CdCuO2 (Pmc21)

This crystal was modelled from CdZnO2 (Pmc21; itself made from ZnO by substitution) by replacing Zn by Cu.

Method
VASP relaxed the cell in PBEsol, with PBE PAW potentials (O, Cu, Cd), a 520 eV cutoff, Gaussian smearing of 0.1 eV. A copy was also relaxed with the machine-learned potential PET-OMat-S.

Computing times, on virtual CPUs of a shared server
Method | k-points | One run
PBEsol (VASP) | 12×7×7 | 2.9 min on 6 CPUs
PET-OMat-S | n/a | under 1 s on 1 CPU
One run is the wall time to compute the 8-atom cell from scratch, at fixed geometry with those k-points, plus any analysis of its bands, orbitals and charges, which differs between methods.

The cell's proportions changed by 30% as it relaxed. The density of states is a broadened average over interpolated bands, and can be 20% or more from the value at the Fermi level itself. The orbitals' densities at the program's own Fermi level add up to more than the PBEsol density of states. Two such values in three are over 10% too low, and some by half. PBEsol often misses the gap of magnetic compounds like this one. Bulk CdCuO2 was computed with parallel spins. At its relaxed geometry under PBEsol, one antiparallel start ends about 40 meV per magnetic atom higher, and no other order was tried.

Structure
The crystal is orthorhombic (Pmc21). Its primitive cell in POSCAR format:
CdCuO2
1.0
3.6936 0 0
0 5.0507 0
0 0 5.4646
O Cu Cd
4 2 2
Direct
0.5 0.2199 0.1683
0 0.233 0.5832
0 0.767 0.0832
0.5 0.7801 0.6683
0.5 0.1322 0.509
0.5 0.8678 0.009
0 0.3333 0.9789
0 0.6667 0.4789

Properties
Formation energy (eV/atom): PBEsol gives −0.690
Spin moment per atom (μB): PBEsol gives 0.24
Volume per atom (Å³): PBEsol gives 12.74, PET-OMat-S gives 13.80
Bulk modulus (GPa): PET-OMat-S gives 77
Density of states at E_F (states/eV per atom): PBEsol gives 0.21

It has no band gap in PBEsol, and the states at the Fermi level are mainly Cu d and O p. Local-orbital PBE in the program CP2K disagrees on the density of states at E_F, giving 0.01 states/eV per atom.

Stability
At 0 K, PET-OMat-S finds no imaginary vibration in a supercell of 64 atoms.